Relaxed structures: Zr2CS

One point defect at a time was put into Zr2CS: S vacancy; C-on-S antisite; Zr vacancy. The perfect cell has 32 atoms. Its lattice was held, and the atoms relaxed.

A neutral S vacancy in Zr2CS (P63/mmc), 32-atom cell, relaxed in r2SCAN (VASP):
{"group": "P-6m2", "cell": {"a": 6.855, "c": 12.198}, "sites": [["C", "2i", "2/3", "1/3", 0.248], ["C", "6n", 0.1667, 0.3333, 0.2484], ["S", "1d", "1/3", "2/3", 0.5], ["S", "3j", 0.0001, 0.5001, 0], ["S", "3k", 0.3322, 0.1661, 0.5], ["Zr", "2g", 0, 0, 0.3481], ["Zr", "2h", "1/3", "2/3", 0.1496], ["Zr", "6n", 0.3364, 0.1682, 0.1489], ["Zr", "6n", 0.5003, 0.0005, 0.3506]]}

A neutral C-on-S antisite in Zr2CS (P63/mmc), 32-atom cell, relaxed in r2SCAN (VASP):
{"group": "P-6m2", "cell": {"a": 6.855, "c": 12.198}, "sites": [["C", "1a", 0, 0, 0], ["C", "2i", "2/3", "1/3", 0.2443], ["C", "6n", 0.1662, 0.3323, 0.2468], ["S", "1d", "1/3", "2/3", 0.5], ["S", "3j", 0.0033, 0.5017, 0], ["S", "3k", 0.3338, 0.1669, 0.5], ["Zr", "2g", 0, 0, 0.3492], ["Zr", "2h", "1/3", "2/3", 0.1483], ["Zr", "6n", 0.3166, 0.1583, 0.14], ["Zr", "6n", 0.501, 0.002, 0.3473]]}

A neutral Zr vacancy in Zr2CS (P63/mmc), 32-atom cell, relaxed in PBEsol (GPAW):
{"group": "P3m1", "cell": {"a": 6.764, "c": 12.09}, "sites": [["C", "1b", "1/3", "2/3", 0.496], ["C", "1b", "1/3", "2/3", 0.9993], ["C", "3d", 0.3333, 0.1666, 0.0011], ["C", "3d", 0.3492, 0.1746, 0.5044], ["S", "1a", 0, 0, 0.7489], ["S", "1c", "2/3", "1/3", 0.2506], ["S", "3d", 0.0032, 0.5016, 0.7502], ["S", "3d", 0.1656, 0.3312, 0.2479], ["Zr", "1a", 0, 0, 0.1046], ["Zr", "1c", "2/3", "1/3", 0.6048], ["Zr", "1c", "2/3", "1/3", 0.8997], ["Zr", "3d", 0.0033, 0.5016, 0.1029], ["Zr", "3d", 0.1627, 0.3253, 0.5958], ["Zr", "3d", 0.1658, 0.3316, 0.8986], ["Zr", "3d", 0.5014, 0.0028, 0.3982]]}
